Orthorhombic TaCoB2 from first principles

The starting structure is Materials Project mp-1189690.

VASP relaxed the atoms and the lattice in PBE, with PBE PAW potentials (B, Co, Ta_pv), a 520 eV cutoff, Gaussian smearing of 0.1 eV and 5×9×3 k-points along the computed cell's own vectors. The spins are collinear and spin–orbit coupling is left out, so no moment has an orbital part. An atom's moment is the part within a sphere round it, so the atoms' moments needn't add up to the cell's.

Computing times, on virtual CPUs of a shared Intel Xeon server
Method | k-points | Work | Runs | Total CPU time
PBE (VASP) | 5×9×3 | 1 cell of 16 atoms, relaxed | 5 | 41 min
A total includes any relaxation, mostly from another method's geometry, and further runs for band edges, spin states, other properties or references, whose cells and meshes can differ.

The PBE formation energy is against the pure elements, each relaxed by the same method, and has no fitted corrections. In a test on known compounds, such values lay typically 0.05 eV per atom from measured enthalpies, and over 0.18 in one case of ten. It doesn't show whether the crystal is stable against other compounds.

Net spin moment of the 16-atom cell: PBE gives 0.00 μB
Formation energy: PBE gives −0.635 eV/atom
Volume: PBE gives 9.56 Å³ per atom

In PBE the state given has no atom with a moment of 0.1 μB or more, and no gap or one of under 0.1 eV. Its spins started with sizes of 2.5 μB on Co. The crystal was first relaxed from a start with parallel spins, and two other patterns of signs were then tried at that geometry. Both ended with much the same moments as the first. An order that wasn't tried may lie lower. The relaxation kept the symmetry of the atoms and their starting spins. Any distortions of under 0.02 Å were then averaged out.

The crystal is orthorhombic, Pnma (No. 62), with a = 5.956 Å, b = 3.144 Å, c = 8.166 Å. These and the sites are of the conventional cell, and the computed one has 16 atoms.

Element | Site | Position | Spin moment in PBE (μB)
B | 4c | 0.2342, 1/4, 0.5758 | 0.00
B | 4c | 0.1651, 1/4, 0.1699 | 0.00
Co | 4c | 0.4931, 1/4, 0.1141 | 0.00
Ta | 4c | 0.1364, 1/4, 0.8674 | 0.00

The measured lattice constant b is 3.115 Å (quoted by Rahman et al., 2026), while PBE gives 3.144 Å. The measured lattice constant a is 6.007 Å (quoted by Rahman et al., 2026), while PBE gives 5.956 Å. The measured lattice constant c is 8.191 Å (quoted by Rahman et al., 2026), while PBE gives 8.166 Å.